Computed properties of BaSrMg2 (Cm)

The starting structure is that of SrMg (C2/m), with half of the Sr replaced by Ba in one ordered arrangement.

Method
Structure relaxed by PBE in the program VASP. Relaxed separately: the machine-learned potential PET-MAD-S 1.6.

Computing times, on virtual CPUs of a shared server
Method | k-points | One run
PBE (VASP) | 10×10×7 | 4.2 min on 1 CPU
PET-MAD-S 1.6 | n/a | under 1 s on 1 CPU
One run is the wall time to compute the 4-atom cell from scratch, at fixed geometry with those k-points, plus any analysis of its bands, orbitals and charges, which differs between methods.

The density of states is a broadened average over interpolated bands, and can be 20% or more from the value at the Fermi level itself. The Fermi velocity is from interpolated bands, which at times puts it 10 to 20% too low.

Structure
The crystal is monoclinic (Cm). Its primitive cell in POSCAR format:
BaSrMg2
1.0
6.6935 -2.034 -0.0536
6.6935 2.034 -0.0536
-2.3274 0 5.7477
Mg Sr Ba
2 1 1
Direct
0.8426 0.8426 0.1171
0.1558 0.1558 0.8782
0.3994 0.3994 0.6698
0.6021 0.6021 0.3349

Properties
Property | PBE | PET-MAD-S 1.6
Formation energy (eV/atom) | −0.016 | −0.024
Volume per atom (Å³) | 39.00 | 39.47
Bulk modulus (GPa) | n/a | 17
Density of states at E_F (states/eV per atom) | 0.89 | n/a
Mean Fermi velocity (10⁵ m/s) | 3.7 | n/a

It has no band gap in PBE, and the states at the Fermi level are mainly Ba d and Sr d.

Stability
At 0 K, PET-MAD-S 1.6 finds no imaginary vibration in a supercell of 32 atoms.